Relaxed structures: Ga2AlB3As6

One point defect at a time was put into Ga2AlB3As6: B vacancy (site 3 of 3); B interstitial. The perfect cell has 48 atoms. Its lattice was held, and the atoms relaxed.

Ga2AlB3As6 (Cm), relaxed in r2SCAN:
{"group": "Cm", "cell": {"a": 16.09, "b": 3.672, "c": 7.466, "beta": 103.06}, "sites": [["Al", "2a", 0.1721, 0.5, 0.3247], ["As", "2a", 0.078, 0, 0.264], ["As", "2a", 0.0877, 0, 0.8252], ["As", "2a", 0.2327, 0.5, 0.6503], ["As", "2a", 0.2633, 0.5, 0.1039], ["As", "2a", 0.4026, 0, 0.4273], ["As", "2a", 0.4278, 0, 0.9714], ["B", "2a", 0.0021, 0, 0.003], ["B", "2a", 0.1653, 0.5, 0.8569], ["B", "2a", 0.3398, 0, 0.1442], ["Ga", "2a", 0.3283, 0, 0.6755], ["Ga", "2a", 0.4998, 0.5, 0.5037]]}

Ga2AlB3As6 (started in Cm), relaxed in PBEsol (doubtful: it relaxed to a cell whose proportions differ from the given one's by over 8%):
48
Lattice="-8.0121 5.4782 0.001 -6.3246 -1.8261 -7.2554 -1.6875 -7.3043 7.2564" pbc="T T T"
B -9.2 0 -6.231
As -8.023 -1.826 -6.002
Ga -12.13 1.826 -4.897
As -10.623 0 -4.731
Ga -7.164 -1.826 -3.663
As -5.723 -3.652 -3.084
As -5.723 0 -3.084
Al -10.243 -3.652 -2.358
Al -10.243 0 -2.358
Al -10.243 3.652 -2.358
As -8.816 -5.478 -1.909
As -8.816 -1.826 -1.909
As -8.816 1.826 -1.909
B -5.208 -3.652 -1.03
B -13.22 -1.826 -1.029
B -5.208 0 -1.03
As -12.073 -3.652 -0.742
As -4.061 -1.826 -0.743
As -12.073 0 -0.742
As -4.061 1.826 -0.743
B -8.037 -5.478 -0.019
B -8.037 -1.826 -0.019
B -0.025 0 -0.019
B -8.037 1.826 -0.019
As -6.913 -7.304 0.21
As -6.913 -3.652 0.21
As -6.913 0 0.21
As -6.913 3.652 0.21
B -10.888 -3.652 1.026
B -2.876 -1.826 1.025
B -10.888 0 1.026
As -9.71 -5.478 1.255
As -9.71 -1.826 1.255
As -9.71 1.826 1.255
Ga -5.806 -7.304 2.359
Ga -5.806 -3.652 2.359
Ga -5.806 0 2.359
As -4.298 -5.478 2.524
As -12.31 -3.652 2.525
As -4.298 -1.826 2.524
Ga -8.851 -5.479 3.594
Ga -8.851 -1.826 3.594
Ga -8.851 1.826 3.594
As -7.411 -3.652 4.173
As -7.411 0 4.173
Al -3.919 -5.478 4.898
As -10.504 -1.826 5.347
B -6.895 -3.652 6.226

A neutral B vacancy (site 3 of 3) in Ga2AlB3As6 (Cm), 48-atom cell, relaxed in r2SCAN:
47
Lattice="-8.0448 5.5078 -0.0035 -6.3545 -1.8359 -7.2759 -1.6903 -7.3438 7.2724" pbc="T T T"
B -9.254 0.054 -6.235
As -8.083 -1.831 -6.033
Ga -12.198 1.838 -4.925
As -10.685 0.008 -4.728
Ga -7.147 -1.755 -3.71
As -5.747 -3.666 -3.1
As -5.636 -0.014 -2.977
Al -10.268 -3.657 -2.373
Al -10.264 0.004 -2.361
Al -10.317 3.642 -2.35
As -8.813 1.833 -1.954
As -8.849 -5.505 -1.943
As -8.815 -1.829 -1.949
B -13.263 -1.839 -1.054
B -5.196 -3.734 -1.047
As -12.099 -3.634 -0.753
As -12.107 -0.039 -0.759
As -4.069 -1.969 -0.725
As -4.086 1.964 -0.71
B -8.089 -5.511 -0.037
B -8.065 -1.835 -0.039
B -8.069 1.839 -0.047
As -6.944 -7.345 0.164
As -6.931 -3.683 0.194
As -6.953 0.004 0.217
As -6.939 3.695 0.193
B -10.956 -3.671 1.048
B -2.906 -1.871 1.028
B -10.953 -0.017 1.043
As -9.742 -5.484 1.283
As -9.755 -1.838 1.268
As -9.737 1.804 1.272
Ga -5.931 -7.345 2.341
Ga -5.835 0.004 2.32
Ga -5.839 -3.67 2.353
As -4.359 -5.532 2.543
As -12.403 -3.646 2.54
As -4.328 -1.838 2.538
Ga -8.805 -5.584 3.591
Ga -8.908 -1.843 3.605
Ga -8.873 1.822 3.593
As -7.428 -3.664 4.182
As -7.422 -0.016 4.173
Al -3.985 -5.495 4.934
As -10.585 -1.837 5.335
B -6.884 -3.61 6.233
B -1.74 -7.336 7.231

A neutral B vacancy (site 3 of 3) in Ga2AlB3As6 (Cm), 48-atom cell, relaxed in PBEsol (doubtful: it relaxed to a cell whose proportions differ from the given one's by over 8%):
47
Lattice="-8.0121 5.4782 0.001 -6.3246 -1.8261 -7.2554 -1.6875 -7.3043 7.2564" pbc="T T T"
B -9.199 0.046 -6.233
As -8.044 -1.819 -6.03
Ga -12.139 1.829 -4.904
As -10.615 0.002 -4.723
Ga -7.109 -1.719 -3.708
As -5.715 -3.639 -3.076
As -5.578 -0.009 -2.882
Al -10.249 -3.639 -2.363
Al -10.242 0.004 -2.347
Al -10.307 3.614 -2.326
As -8.807 -5.481 -1.933
As -8.77 -1.822 -1.94
As -8.764 1.823 -1.945
B -5.182 -3.712 -1.028
B -13.214 -1.827 -1.026
As -12.067 -3.617 -0.73
As -4.101 -1.918 -0.709
As -12.076 -0.034 -0.738
As -4.12 1.916 -0.695
B -8.051 -5.482 -0.031
B -8.023 -1.826 -0.035
B -8.025 1.825 -0.04
As -6.924 -7.305 0.176
As -6.911 -3.664 0.196
As -6.889 0 0.169
As -6.919 3.675 0.197
B -10.899 -3.649 1.042
B -2.875 -1.858 1.013
B -10.896 -0.016 1.034
As -9.71 -1.827 1.248
As -9.704 -5.461 1.268
As -9.698 1.799 1.251
Ga -5.819 0.003 2.302
Ga -5.922 -7.308 2.364
Ga -5.812 -3.652 2.353
As -4.321 -5.51 2.533
As -12.329 -3.62 2.538
As -4.288 -1.826 2.52
Ga -8.767 -5.568 3.574
Ga -8.885 -1.833 3.588
Ga -8.844 1.813 3.572
As -7.392 -3.645 4.191
As -7.383 -0.018 4.179
Al -4.007 -5.462 4.934
As -10.549 -1.828 5.333
B -6.866 -3.59 6.237
B -1.731 -7.295 7.216

A neutral B interstitial in Ga2AlB3As6 (Cm), 48-atom cell, spin-polarized, relaxed in r2SCAN:
49
Lattice="-8.0448 5.5078 -0.0035 -6.3545 -1.8359 -7.2759 -1.6903 -7.3438 7.2724" pbc="T T T"
B -9.28 -0.57 -6.571
B -8.936 0.608 -5.591
Ga -12.235 1.885 -4.912
As -10.666 0.116 -4.639
Ga -7.308 -1.838 -3.761
As -5.845 -0.044 -3.203
As -5.832 -3.655 -3.133
Al -10.291 -3.683 -2.376
Al -10.268 3.667 -2.386
Al -10.295 -0.012 -2.285
As -8.897 -5.519 -1.879
As -8.877 -1.851 -1.929
As -8.867 1.832 -1.911
B -5.301 -0.102 -1.174
B -5.248 -3.682 -1.094
B -13.298 -1.841 -1.052
As -4.138 1.66 -0.881
As -4.089 -1.908 -0.818
As -12.09 -3.653 -0.725
As -12.15 -0.01 -0.737
B -8.07 5.435 -0.07
B -8.077 -5.438 0.002
B -8.085 -1.827 -0.032
B -8.077 1.809 -0.026
As -6.984 -7.346 0.211
As -6.917 -3.646 0.189
As -6.928 -0.017 0.165
As -6.91 3.637 0.193
B -2.915 -2.034 0.978
B -10.953 0.002 1.043
B -10.936 -3.484 1.063
As -1.738 -0.318 1.167
As -9.756 -1.747 1.273
As -9.765 1.753 1.268
As -9.611 -5.086 1.418
Ga -5.859 -7.323 2.344
Ga -5.754 0.03 2.294
Ga -5.835 -3.662 2.359
As -4.343 -5.498 2.548
As -12.401 -3.631 2.532
As -4.316 -1.851 2.513
Ga -0.875 -3.694 3.628
Ga -8.817 -1.813 3.589
Ga -8.826 -5.415 3.702
As -7.394 0.033 4.137
As -7.366 -3.628 4.231
Al -3.899 -5.55 4.904
As -10.503 -1.862 5.3
B -6.861 -3.685 6.266

A neutral B interstitial in Ga2AlB3As6 (Cm), 48-atom cell, spin-polarized, relaxed in PBEsol (doubtful: it relaxed to a cell whose proportions differ from the given one's by over 8%):
49
Lattice="-8.0121 5.4782 0.001 -6.3246 -1.8261 -7.2554 -1.6875 -7.3043 7.2564" pbc="T T T"
B -9.228 -0.587 -6.608
B -9.007 0.668 -5.688
Ga -12.201 1.897 -4.871
As -10.612 0.137 -4.617
Ga -7.303 -1.834 -3.753
As -5.816 -0.056 -3.194
As -5.82 -3.633 -3.098
Al -10.274 -3.672 -2.366
Al -10.239 3.653 -2.366
Al -10.276 -0.009 -2.255
As -8.858 -5.494 -1.858
As -8.85 -1.847 -1.904
As -8.826 1.821 -1.893
B -5.301 -0.12 -1.168
B -5.236 -3.666 -1.071
B -13.242 -1.838 -1.024
As -4.159 1.64 -0.886
As -4.092 -1.899 -0.805
As -12.051 -3.644 -0.695
As -12.124 -0.012 -0.707
B -8.012 5.405 -0.06
B -8.028 -5.422 0.006
B -8.049 -1.823 -0.021
B -8.033 1.797 -0.017
As -6.955 -7.311 0.214
As -6.896 -3.629 0.199
As -6.912 -0.022 0.166
As -6.883 3.608 0.202
B -2.892 -2.021 0.956
B -10.896 0.003 1.034
B -10.876 -3.466 1.067
As -1.71 -0.316 1.14
As -9.709 -1.735 1.266
As -9.718 1.744 1.253
As -9.551 -5.064 1.411
Ga -5.823 -7.274 2.341
Ga -5.714 0.037 2.279
Ga -5.799 -3.638 2.359
As -4.294 -5.462 2.545
As -12.327 -3.611 2.531
As -4.267 -1.833 2.495
Ga -0.883 -3.685 3.615
Ga -8.774 -1.791 3.577
Ga -8.783 -5.379 3.71
As -7.333 0.041 4.145
As -7.317 -3.597 4.242
Al -3.898 -5.531 4.912
As -10.444 -1.857 5.303
B -6.834 -3.674 6.28
